Crystal record: CdHgCl4 (C2/m)

CdHgCl4 was derived from CdZnCl4 (C2/m; itself made from CdBr2 by substitution) by replacing Zn by Hg.

Method
The geometry is from PBE+D3(BJ) (our DFT code, 420 eV cutoff) under symmetry constraints. Single-point runs followed with the hybrid HSE06@PBE (GPAW). Values from the machine-learned potential PET-OMAD-S+D3(BJ) and r2SCAN+D3(BJ) (our DFT code) follow a separate relaxation.

Computing times, on virtual CPUs of a shared Intel Xeon (Granite Rapids) server
Method | k-points | One run
PBE+D3(BJ) (our DFT code) | 7×7×4 | 85 s on 1 CPU
r2SCAN+D3(BJ) (our DFT code) | 7×7×4 | 86 s on 1 CPU
HSE06@PBE (GPAW) | 4×4×2 | not given
PET-OMAD-S+D3(BJ) | n/a | under 1 s on 1 CPU
One run is the wall time to compute the 6-atom cell from scratch, at fixed geometry with those k-points, plus any analysis of its bands, orbitals and charges, which differs between methods.

Spin-orbit coupling is left out of the properties listed below, though the crystal holds Hg.

Properties
Property | PBE+D3(BJ) | HSE06@PBE | PET-OMAD-S+D3(BJ) | r2SCAN+D3(BJ)
Band gap (eV) | 2.33 | 3.61 | n/a | 2.84
Formation energy (eV/atom) | −0.949 | n/a | −0.928 | −1.108
Volume per atom (Å³) | 25.61 | n/a | 23.68 | 25.25
Mean static permittivity | 8.3 | n/a | n/a | n/a
Bulk modulus (GPa) | 20 | n/a | 25 | 22
Harmonic-mean electron mass (m_e) | 0.422 | n/a | n/a | n/a

In PBE+D3(BJ) the gap is indirect; the valence edge is mainly Cl p; the conduction edge is mainly Hg s and Cl p.

Stability
At 0 K, PBE+D3(BJ) finds no imaginary vibration at the zone centre.

Structure
Monoclinic, C2/m (No. 12), with a = 11.899 Å, b = 3.892 Å, c = 6.757 Å, β = 100.8°
Cl 4i (0.1236, 0, 0.380), 4i (0.3751, 0, 0.130)
Hg 2a (0, 0, 0)
Cd 2d (0, 1/2, 1/2)

Cd has 6 Cl at 2.66 Å; Hg has 6 Cl at 2.70 to 2.71 Å.